Monoclinic Cs2NaTaTe3Se from first principles

Cs2NaTaTe3Se was built from K2NaNbSe4 (I-42m) by replacing K by Cs, then replacing Nb by Ta, then replacing 75% of the Se by Te in an ordered pattern.

Method
We optimised the atoms and lattice with plane-wave r2SCAN in our DFT code, keeping the symmetry. We then ran the hybrid HSE06 (VASP) and PBEsol+SOC (GPAW) on the result. For comparison we relaxed it with PBEsol (our DFT code).

Computing times, on virtual CPUs of a shared AMD EPYC server
Method | k-points | One run
r2SCAN (our DFT code) | 4×4×4 | 1.7 min on 1 CPU
PBEsol (our DFT code) | 4×4×4 | 59 s on 1 CPU
PBEsol+SOC (GPAW) | 4×4×4 | not given
HSE06 (VASP) | 3×3×3 | not given
MN12-SX (VASP) | 3×3×3 | not given
One run is the wall time to compute the 8-atom cell from scratch, at fixed geometry with those k-points, plus any analysis of its bands, orbitals and charges, which differs between methods.

Structure
The crystal is monoclinic (Cm). Its primitive cell in POSCAR format:
Cs2NaTaTe3Se
1.0
-4.5977 4.5977 3.9124
4.5749 -4.5749 3.8597
4.6235 4.6007 -3.886
Na Cs Se Te Ta
1 2 1 3 1
Direct
0.0225 0.9967 0
0.973 0.4649 0.4691
0.5039 0.9959 0.5309
0.4622 0.1699 0
0.8638 0.8633 0.3247
0.1373 0.4691 0
0.539 0.5386 0.6753
0.4983 0.5017 0

Na has 1 Se at 2.95 and 3 Te at 3.20 to 3.24 Å.

Properties
Property | Method and value
Band gap (eV) | r2SCAN gives 1.73, HSE06 gives 2.14, PBEsol gives 1.35, PBEsol+SOC gives 1.26
Formation energy (eV/atom) | r2SCAN gives −1.039, PBEsol gives −0.794
Volume per atom (Å³) | r2SCAN gives 41.10, PBEsol gives 38.69
Mean static permittivity | r2SCAN gives 7.4, PBEsol gives 8.3
Bulk modulus (GPa) | PBEsol gives 13
Harmonic-mean electron mass (m_e) | r2SCAN gives 0.784, PBEsol gives 0.723
Harmonic-mean hole mass (m_e) | r2SCAN gives 0.88, PBEsol gives 0.72

In r2SCAN the gap is direct; the valence edge is mainly Te p; the conduction edge is mainly Ta d.

Stability
At 0 K, r2SCAN finds no imaginary vibration at the zone centre.